Relaxed structures: TaNb2CN2

Biaxial strain was applied to TaNb2CN2 in the (001) plane. Positive strain is tensile. Indices refer to the conventional cell of the ordered crystal (Immm). The atoms and the rest of the lattice relaxed, so that the only stress is the imposed one.

TaNb2CN2 (Immm), -1.5% biaxial strain in the (001) plane, relaxed in PBEsol (VASP):
{"group": "Immm", "cell": {"a": 3.071, "b": 4.332, "c": 9.47}, "sites": [["C", "2c", 0, 0, 0.5], ["N", "4i", 0, 0, 0.1661], ["Nb", "4j", 0, 0.5, 0.1599], ["Ta", "2b", 0, 0.5, 0.5]]}

TaNb2CN2 (Immm), +1.5% biaxial strain in the (001) plane, relaxed in PBEsol (VASP):
{"group": "Immm", "cell": {"a": 3.165, "b": 4.464, "c": 9.245}, "sites": [["C", "2c", 0, 0, 0.5], ["N", "4i", 0, 0, 0.1639], ["Nb", "4j", 0, 0.5, 0.1613], ["Ta", "2b", 0, 0.5, 0.5]]}

TaNb2CN2 (Immm), +3% biaxial strain in the (001) plane, relaxed in PBEsol (VASP):
{"group": "Immm", "cell": {"a": 3.212, "b": 4.53, "c": 9.143}, "sites": [["C", "2c", 0, 0, 0.5], ["N", "4i", 0, 0, 0.1632], ["Nb", "4j", 0, 0.5, 0.1615], ["Ta", "2b", 0, 0.5, 0.5]]}

TaNb2CN2 (Immm), +3% biaxial strain in the (001) plane, other dimensions held, relaxed in PBEsol (VASP):
{"group": "Immm", "cell": {"a": 3.212, "b": 4.53, "c": 9.349}, "sites": [["C", "2c", 0, 0, 0.5], ["N", "4i", 0, 0, 0.1634], ["Nb", "4j", 0, 0.5, 0.1595], ["Ta", "2b", 0, 0.5, 0.5]]}
